Crystal record: PtPd6Cu (Fm-3m)

The starting structure is a calculated one from the Open Quantum Materials Database.

Method
r2SCAN: meta-GGA DFT, gave the structure
HSE06: hybrid DFT, relaxed for itself

Computing times, on virtual CPUs of a shared AMD EPYC server
Method | k-points | One run
r2SCAN | 9×9×9 | 38 s on 1 CPU
r2SCAN+SOC | 9×9×9 | 77 s on 1 CPU
HSE06 | 7×7×7 | 34 s on 8 CPUs
One run is the wall time to compute the 8-atom cell from scratch, at fixed geometry with those k-points, plus any analysis of its bands, orbitals and charges, which differs between methods.

The resistivity is only the part that phonons cause in a perfect, ordered crystal, by the Boltzmann equation with harmonic phonons and no thermal expansion. In tests, half of 74 compounds measured 1.1 to 2 times r2SCAN's value, or 1.2 to 2.1 times PBEsol's, in part from their defects. A quarter measured more, carbides often several times as much, and a few about a third less than was computed. Spin-orbit coupling is left out, and can matter with Pt: in tests with Ta, W, Re, Ir and Pt, leaving it out put the resistivity 4 to 36% low. HSE06 tends to make a metal's bands too wide and its moments too large, so a GGA is often nearer to measurement.

Structure
The crystal is cubic (Fm-3m). Its primitive cell in JSON:
{"lattice_angstrom": [[0.0, 3.878, 3.878], [3.878, 0.0, 3.878], [3.878, 3.878, 0.0]], "species": ["Cu", "Pd", "Pd", "Pd", "Pd", "Pd", "Pd", "Pt"], "fractional": [[0.5, 0.5, 0.5], [0.5, 0.0, 0.0], [0.5, 0.0, 0.5], [0.0, 0.5, 0.5], [0.0, 0.5, 0.0], [0.5, 0.5, 0.0], [0.0, 0.0, 0.5], [0.0, 0.0, 0.0]]}

Properties
Property | Method and value
Formation energy (eV/atom) | r2SCAN gives −0.058, HSE06 gives −0.073
Volume per atom (Å³) | r2SCAN gives 14.58, HSE06 gives 14.60
Resistivity from phonons at 300 K (mean over directions), in μΩ cm | r2SCAN gives 10.0
Bulk modulus (GPa) | HSE06 gives 183

It has no band gap in r2SCAN, and the states at the Fermi level are mainly Pd d. It has none in HSE06 either.

Stability
At 0 K, r2SCAN finds no imaginary vibration in a supercell of 64 atoms.